Crystal record: InSn5 (Cmmm)

The starting structure is a calculated one from the Alexandria database (agm003298625).

How was it computed?
We optimised the atoms and lattice with plane-wave r2SCAN in VASP, keeping the symmetry. For comparison we relaxed it with PBEsol (VASP) and the machine-learned potential PET-OMat-S.

Computing times, on virtual CPUs of a shared Intel Xeon server
Method | k-points | One run
r2SCAN (VASP) | 8×8×7 | not given
r2SCAN (GPAW) | 8×8×7 | 4.9 min on 8 CPUs
PBEsol (VASP) | 8×8×7 | not given
HSE06 (VASP) | 8×8×6 | not given
PET-OMat-S | n/a | under 1 s on 1 CPU
One run is the wall time to compute the 6-atom cell from scratch, at fixed geometry with those k-points, plus any analysis of its bands, orbitals and charges, which differs between methods. HSE06 (VASP) takes its exact exchange from every second k-point along each axis.

The density of states is a broadened average over interpolated bands, and can be 20% or more from the value at the Fermi level itself.

Where are the atoms?
The crystal is orthorhombic (Cmmm). Its primitive cell in JSON:
{"lattice_angstrom": [[2.217, -7.0505, 0.0], [2.217, 7.0505, 0.0], [0.0, 0.0, 5.2135]], "species": ["In", "Sn", "Sn", "Sn", "Sn", "Sn"], "fractional": [[0.0, 0.0, 0.0], [0.5, 0.5, 0.5], [0.667, 0.333, 0.0], [0.333, 0.667, 0.0], [0.834, 0.166, 0.5], [0.166, 0.834, 0.5]]}

What is known of its stability?
At 0 K, PBEsol finds a vibration that is very soft or unstable. In r2SCAN it is unstable against its elements.

What does the calculation predict?
Property | Method and value
Formation energy (eV/atom) | r2SCAN gives 0.193, PBEsol gives −0.007, PET-OMat-S gives 0.032
Volume per atom (Å³) | r2SCAN gives 27.16, PBEsol gives 26.26, PET-OMat-S gives 27.75
Density of states at E_F (states/eV per atom) | r2SCAN gives 0.46, PBEsol gives 0.49
Highest phonon at Γ (cm⁻¹) | PBEsol gives 100, PET-OMat-S gives 91

It has no band gap in r2SCAN, and the states at the Fermi level are mainly Sn p. It has none in HSE06 either. With 11×11×9 k-points in place of 8×8×7, r2SCAN gives a density of states at E_F of 0.51 states/eV per atom.